Relaxed structures: Mo3ReS8

Hydrostatic pressure was applied to Mo3ReS8. The atoms and the lattice relaxed at each pressure.

Mo3ReS8 (Imm2), at 1 GPa, relaxed in PBE+D3(BJ) (VASP):
{"group": "Imm2", "cell": {"a": 3.124, "b": 23.809, "c": 5.433}, "sites": [["Mo", "2a", 0, 0, 0.3164], ["Mo", "4d", 0, 0.2501, 0.666], ["Re", "2b", 0, 0.5, 0.3513], ["S", "4d", 0, 0.0639, 0.666], ["S", "4d", 0, 0.184, 0.3334], ["S", "4d", 0, 0.316, 0.3326], ["S", "4d", 0, 0.4316, 0.6681]]}

Mo3ReS8 (Imm2), at 2 GPa, relaxed in PBE+D3(BJ) (VASP):
{"group": "Imm2", "cell": {"a": 3.115, "b": 23.582, "c": 5.414}, "sites": [["Mo", "2a", 0, 0, 0.6831], ["Mo", "4d", 0, 0.2501, 0.3339], ["Re", "2b", 0, 0.5, 0.6494], ["S", "4d", 0, 0.0647, 0.3341], ["S", "4d", 0, 0.1833, 0.6665], ["S", "4d", 0, 0.3167, 0.6674], ["S", "4d", 0, 0.4309, 0.3319]]}

Mo3ReS8 (Imm2), at 3 GPa, relaxed in PBE+D3(BJ) (VASP):
{"group": "Imm2", "cell": {"a": 3.106, "b": 23.393, "c": 5.397}, "sites": [["Mo", "2a", 0, 0, 0.3175], ["Mo", "4d", 0, 0.2501, 0.6661], ["Re", "2b", 0, 0.5, 0.3499], ["S", "4d", 0, 0.0654, 0.6659], ["S", "4d", 0, 0.1827, 0.3335], ["S", "4d", 0, 0.3173, 0.3326], ["S", "4d", 0, 0.4304, 0.6681]]}
